Relaxed structures: PdSi

Biaxial strain was applied to PdSi in the (001) plane. Positive strain is tensile. The atoms and the rest of the lattice relaxed, so that the only stress is the imposed one.

PdSi (Pnma), relaxed in r2SCAN+SOC (our DFT code):
{"group": "Pnma", "cell": {"a": 5.567, "b": 3.456, "c": 6.136}, "sites": [["Pd", "4c", 0.003, 0.25, 0.809], ["Si", "4c", 0.1756, 0.25, 0.4277]]}

PdSi (Pnma), relaxed in TM (VASP):
{"group": "Pnma", "cell": {"a": 5.599, "b": 3.32, "c": 6.222}, "sites": [["Pd", "4c", 0.0065, 0.25, 0.8111], ["Si", "4c", 0.1735, 0.25, 0.4336]]}

PdSi (Pnma), -1% biaxial strain in the (001) plane, relaxed in r2SCAN (our DFT code):
{"group": "Pnma", "cell": {"a": 5.513, "b": 3.42, "c": 6.203}, "sites": [["Pd", "4c", 0.0038, 0.25, 0.8095], ["Si", "4c", 0.1748, 0.25, 0.4297]]}

PdSi (Pnma), -1% biaxial strain in the (001) plane, relaxed in PBEsol (our DFT code):
{"group": "Pnma", "cell": {"a": 5.487, "b": 3.411, "c": 6.152}, "sites": [["Pd", "4c", 0.0058, 0.25, 0.8108], ["Si", "4c", 0.1753, 0.25, 0.4279]]}

PdSi (Pnma), -1% biaxial strain in the (001) plane, relaxed in LDA (VASP):
{"group": "Pnma", "cell": {"a": 5.457, "b": 3.417, "c": 6.096}, "sites": [["Pd", "4c", 0.0058, 0.25, 0.8108], ["Si", "4c", 0.1762, 0.25, 0.4262]]}

PdSi (Pnma), -1% biaxial strain in the (001) plane, relaxed in r2SCAN+SOC (our DFT code):
{"group": "Pnma", "cell": {"a": 5.512, "b": 3.421, "c": 6.2}, "sites": [["Pd", "4c", 0.0039, 0.25, 0.8094], ["Si", "4c", 0.1749, 0.25, 0.4296]]}

PdSi (Pnma), -1% biaxial strain in the (001) plane, relaxed in TM (VASP):
{"group": "Pnma", "cell": {"a": 5.535, "b": 3.294, "c": 6.29}, "sites": [["Pd", "4c", 0.0066, 0.25, 0.8115], ["Si", "4c", 0.1727, 0.25, 0.4351]]}

PdSi (Pnma), -1% biaxial strain in the (001) plane, relaxed in HSE06 (our DFT code):
{"group": "Pnma", "cell": {"a": 5.588, "b": 3.342, "c": 6.198}, "sites": [["Pd", "4c", 0.0035, 0.25, 0.8094], ["Si", "4c", 0.1767, 0.25, 0.4314]]}

PdSi (Pnma), -1% biaxial strain in the (001) plane, relaxed in optB88-vdW (CP2K):
{"group": "Pnma", "cell": {"a": 5.606, "b": 3.487, "c": 6.232}, "sites": [["Pd", "4c", 0.0025, 0.25, 0.8084], ["Si", "4c", 0.18, 0.25, 0.4255]]}

PdSi (Pnma), -2% biaxial strain in the (001) plane, relaxed in r2SCAN (our DFT code):
{"group": "Pnma", "cell": {"a": 5.458, "b": 3.385, "c": 6.27}, "sites": [["Pd", "4c", 0.0045, 0.25, 0.8099], ["Si", "4c", 0.1742, 0.25, 0.4315]]}

PdSi (Pnma), -2% biaxial strain in the (001) plane, relaxed in PBEsol (our DFT code):
{"group": "Pnma", "cell": {"a": 5.432, "b": 3.377, "c": 6.221}, "sites": [["Pd", "4c", 0.006, 0.25, 0.8111], ["Si", "4c", 0.1746, 0.25, 0.4298]]}

PdSi (Pnma), -2% biaxial strain in the (001) plane, relaxed in LDA (VASP):
{"group": "Pnma", "cell": {"a": 5.401, "b": 3.382, "c": 6.165}, "sites": [["Pd", "4c", 0.0062, 0.25, 0.8112], ["Si", "4c", 0.1753, 0.25, 0.4282]]}

PdSi (Pnma), -2% biaxial strain in the (001) plane, relaxed in r2SCAN+SOC (our DFT code):
{"group": "Pnma", "cell": {"a": 5.456, "b": 3.387, "c": 6.267}, "sites": [["Pd", "4c", 0.0045, 0.25, 0.8099], ["Si", "4c", 0.1742, 0.25, 0.4314]]}

PdSi (Pnma), -2% biaxial strain in the (001) plane, relaxed in TM (VASP):
{"group": "Pnma", "cell": {"a": 5.479, "b": 3.261, "c": 6.362}, "sites": [["Pd", "4c", 0.0068, 0.25, 0.8118], ["Si", "4c", 0.1723, 0.25, 0.437]]}

PdSi (Pnma), -2% biaxial strain in the (001) plane, relaxed in HSE06 (our DFT code):
{"group": "Pnma", "cell": {"a": 5.532, "b": 3.308, "c": 6.265}, "sites": [["Pd", "4c", 0.0042, 0.25, 0.81], ["Si", "4c", 0.1758, 0.25, 0.4332]]}

PdSi (Pnma), -2% biaxial strain in the (001) plane, relaxed in optB88-vdW (CP2K):
{"group": "Pnma", "cell": {"a": 5.549, "b": 3.451, "c": 6.301}, "sites": [["Pd", "4c", 0.003, 0.25, 0.809], ["Si", "4c", 0.1788, 0.25, 0.4276]]}

PdSi (Pnma), -3% biaxial strain in the (001) plane, relaxed in r2SCAN (our DFT code):
{"group": "Pnma", "cell": {"a": 5.402, "b": 3.351, "c": 6.342}, "sites": [["Pd", "4c", 0.0049, 0.25, 0.8104], ["Si", "4c", 0.1736, 0.25, 0.4333]]}

PdSi (Pnma), -3% biaxial strain in the (001) plane, relaxed in PBEsol (our DFT code):
{"group": "Pnma", "cell": {"a": 5.377, "b": 3.343, "c": 6.296}, "sites": [["Pd", "4c", 0.0061, 0.25, 0.8115], ["Si", "4c", 0.174, 0.25, 0.4316]]}

PdSi (Pnma), -3% biaxial strain in the (001) plane, relaxed in LDA (VASP):
{"group": "Pnma", "cell": {"a": 5.346, "b": 3.348, "c": 6.239}, "sites": [["Pd", "4c", 0.0062, 0.25, 0.8116], ["Si", "4c", 0.1745, 0.25, 0.4301]]}

PdSi (Pnma), -3% biaxial strain in the (001) plane, relaxed in r2SCAN+SOC (our DFT code):
{"group": "Pnma", "cell": {"a": 5.401, "b": 3.352, "c": 6.339}, "sites": [["Pd", "4c", 0.005, 0.25, 0.8104], ["Si", "4c", 0.1736, 0.25, 0.4332]]}

PdSi (Pnma), -3% biaxial strain in the (001) plane, relaxed in TM (VASP):
{"group": "Pnma", "cell": {"a": 5.423, "b": 3.227, "c": 6.439}, "sites": [["Pd", "4c", 0.0067, 0.25, 0.8122], ["Si", "4c", 0.1718, 0.25, 0.4386]]}

PdSi (Pnma), -3% biaxial strain in the (001) plane, relaxed in HSE06 (our DFT code):
{"group": "Pnma", "cell": {"a": 5.476, "b": 3.274, "c": 6.337}, "sites": [["Pd", "4c", 0.0046, 0.25, 0.8106], ["Si", "4c", 0.1749, 0.25, 0.435]]}

PdSi (Pnma), -3% biaxial strain in the (001) plane, relaxed in optB88-vdW (CP2K):
{"group": "Pnma", "cell": {"a": 5.492, "b": 3.416, "c": 6.374}, "sites": [["Pd", "4c", 0.0034, 0.25, 0.8097], ["Si", "4c", 0.1777, 0.25, 0.4296]]}

PdSi (Pnma), -3% biaxial strain in the (001) plane, other dimensions held, relaxed in r2SCAN (our DFT code):
{"group": "Pnma", "cell": {"a": 5.402, "b": 3.351, "c": 6.139}, "sites": [["Pd", "4c", 0.0067, 0.25, 0.8117], ["Si", "4c", 0.1718, 0.25, 0.4308]]}

PdSi (Pnma), -3% biaxial strain in the (001) plane, other dimensions held, relaxed in PBEsol (our DFT code):
{"group": "Pnma", "cell": {"a": 5.377, "b": 3.343, "c": 6.086}, "sites": [["Pd", "4c", 0.0082, 0.25, 0.8129], ["Si", "4c", 0.1721, 0.25, 0.4291]]}

PdSi (Pnma), -3% biaxial strain in the (001) plane, other dimensions held, relaxed in LDA (VASP):
{"group": "Pnma", "cell": {"a": 5.346, "b": 3.348, "c": 6.03}, "sites": [["Pd", "4c", 0.0083, 0.25, 0.813], ["Si", "4c", 0.1725, 0.25, 0.4275]]}

PdSi (Pnma), -3% biaxial strain in the (001) plane, other dimensions held, relaxed in r2SCAN+SOC (our DFT code):
{"group": "Pnma", "cell": {"a": 5.401, "b": 3.352, "c": 6.137}, "sites": [["Pd", "4c", 0.0067, 0.25, 0.8117], ["Si", "4c", 0.1718, 0.25, 0.4307]]}

PdSi (Pnma), -3% biaxial strain in the (001) plane, other dimensions held, relaxed in TM (VASP):
{"group": "Pnma", "cell": {"a": 5.423, "b": 3.227, "c": 6.218}, "sites": [["Pd", "4c", 0.0086, 0.25, 0.8132], ["Si", "4c", 0.1704, 0.25, 0.4363]]}

PdSi (Pnma), -3% biaxial strain in the (001) plane, other dimensions held, relaxed in HSE06 (our DFT code):
{"group": "Pnma", "cell": {"a": 5.476, "b": 3.274, "c": 6.136}, "sites": [["Pd", "4c", 0.0062, 0.25, 0.8113], ["Si", "4c", 0.174, 0.25, 0.4326]]}

PdSi (Pnma), -3% biaxial strain in the (001) plane, other dimensions held, relaxed in optB88-vdW (CP2K):
{"group": "Pnma", "cell": {"a": 5.492, "b": 3.416, "c": 6.165}, "sites": [["Pd", "4c", 0.0056, 0.25, 0.8109], ["Si", "4c", 0.1756, 0.25, 0.4272]]}
